Computed properties of Hf5ZrAl2N2 (Cm)

The starting structure is that of Hf3AlN (Cmcm), with 1/6 of the Hf replaced by Zr in one ordered arrangement.

The geometry is from PBEsol (VASP, 520 eV cutoff) under symmetry constraints. Single-point runs followed with r2SCAN (VASP). Values from the machine-learned potential PET-MAD-S 1.6 follow a separate relaxation.

Computing times, on virtual CPUs of a shared server
Method | k-points | One run
PBEsol (VASP) | 10×10×4 | 3.2 min on 12 CPUs
r2SCAN (VASP) | 10×10×4 | 13 min on 12 CPUs
PET-MAD-S 1.6 | n/a | under 1 s on 1 CPU
One run is the wall time to compute the 10-atom cell from scratch, at fixed geometry with those k-points, plus any analysis of its bands, orbitals and charges, which differs between methods.

The density of states is a broadened average over interpolated bands, and can be 20% or more from the value at the Fermi level itself. The k-mesh alone can make changes of about 3% in the density of states, so its trend here is hardly resolved.

Monoclinic, Cm (No. 8), with a = 11.323 Å, b = 3.294 Å, c = 8.821 Å, β = 90.0°
N 2a (0.9992, 0, 0.500), 2a (0.0032, 0, 0.002)
Al 2a (0.7466, 0, 0.748), 2a (0.2525, 0, 0.251)
Zr 2a (0.3720, 0, 0.957)
Hf 2a (0.3720, 0, 0.541), 2a (0.6266, 0, 0.459), 2a (0.6276, 0, 0.042), 2a (0.0423, 0, 0.750), 2a (0.9579, 0, 1/4)

At 0 K, PET-MAD-S 1.6 finds no imaginary vibration in a supercell of 80 atoms.

Method | Formation energy (eV/atom) | Volume per atom (Å³) | Bulk modulus (GPa) | Density of states within 0.4 eV of E_F (states/eV per atom)
PBEsol | −1.063 | 16.45 | n/a | 0.51
PET-MAD-S 1.6 | −1.052 | 16.77 | 131 | n/a
r2SCAN | n/a | n/a | n/a | 0.45

It has no band gap in PBEsol, and the states at the Fermi level are mainly Hf d.